Relaxed structures: Ga3Al5Sb7As

In Ga3Al5Sb7As, every Ga atom was replaced by B or In. Each began in the structure of Ga3Al5Sb7As, and the atoms and the lattice relaxed within its symmetry.

B3Al5Sb7As (R3m), relaxed in PBEsol (VASP):
{"group": "R3m", "cell": {"a": 4.055, "c": 81.453}, "sites": [["Al", "3a", 0, 0, 0.1231], ["Al", "3a", 0, 0, 0.3738], ["Al", "3a", 0, 0, 0.5023], ["Al", "3a", 0, 0, 0.6246], ["Al", "3a", 0, 0, 0.8756], ["As", "3a", 0, 0, 0.8455], ["B", "3a", 0, 0, 0.2502], ["B", "3a", 0, 0, 0.7486], ["B", "3a", 0, 0, 0.9994], ["Sb", "3a", 0, 0, 0.0903], ["Sb", "3a", 0, 0, 0.2222], ["Sb", "3a", 0, 0, 0.3411], ["Sb", "3a", 0, 0, 0.4697], ["Sb", "3a", 0, 0, 0.5918], ["Sb", "3a", 0, 0, 0.7205], ["Sb", "3a", 0, 0, 0.9713]]}

In3Al5Sb7As (R3m), relaxed in PBEsol (VASP):
{"group": "R3m", "cell": {"a": 4.412, "c": 86.532}, "sites": [["Al", "3a", 0, 0, 0.128], ["Al", "3a", 0, 0, 0.3759], ["Al", "3a", 0, 0, 0.5022], ["Al", "3a", 0, 0, 0.6237], ["Al", "3a", 0, 0, 0.8715], ["As", "3a", 0, 0, 0.843], ["In", "3a", 0, 0, 0.2473], ["In", "3a", 0, 0, 0.7516], ["In", "3a", 0, 0, 0.9994], ["Sb", "3a", 0, 0, 0.0973], ["Sb", "3a", 0, 0, 0.2148], ["Sb", "3a", 0, 0, 0.3451], ["Sb", "3a", 0, 0, 0.4712], ["Sb", "3a", 0, 0, 0.593], ["Sb", "3a", 0, 0, 0.7191], ["Sb", "3a", 0, 0, 0.9669]]}

In3Al5Sb7As (R3m), held on the lattice of Ga3Al5Sb7As, relaxed in r2SCAN (VASP):
{"group": "R3m", "cell": {"a": 4.318, "c": 84.578}, "sites": [["Al", "3a", 0, 0, 0.1281], ["Al", "3a", 0, 0, 0.376], ["Al", "3a", 0, 0, 0.5022], ["Al", "3a", 0, 0, 0.6238], ["Al", "3a", 0, 0, 0.8715], ["As", "3a", 0, 0, 0.8428], ["In", "3a", 0, 0, 0.2471], ["In", "3a", 0, 0, 0.7515], ["In", "3a", 0, 0, 0.9993], ["Sb", "3a", 0, 0, 0.0975], ["Sb", "3a", 0, 0, 0.2147], ["Sb", "3a", 0, 0, 0.3453], ["Sb", "3a", 0, 0, 0.4713], ["Sb", "3a", 0, 0, 0.5931], ["Sb", "3a", 0, 0, 0.719], ["Sb", "3a", 0, 0, 0.9668]]}

In3Al5Sb7As (R3m), held on the lattice of Ga3Al5Sb7As, relaxed in PBEsol (VASP):
{"group": "R3m", "cell": {"a": 4.308, "c": 84.345}, "sites": [["Al", "3a", 0, 0, 0.1282], ["Al", "3a", 0, 0, 0.376], ["Al", "3a", 0, 0, 0.5024], ["Al", "3a", 0, 0, 0.6238], ["Al", "3a", 0, 0, 0.8714], ["As", "3a", 0, 0, 0.8427], ["In", "3a", 0, 0, 0.2471], ["In", "3a", 0, 0, 0.7516], ["In", "3a", 0, 0, 0.9993], ["Sb", "3a", 0, 0, 0.0975], ["Sb", "3a", 0, 0, 0.2146], ["Sb", "3a", 0, 0, 0.3453], ["Sb", "3a", 0, 0, 0.4714], ["Sb", "3a", 0, 0, 0.593], ["Sb", "3a", 0, 0, 0.7191], ["Sb", "3a", 0, 0, 0.9668]]}
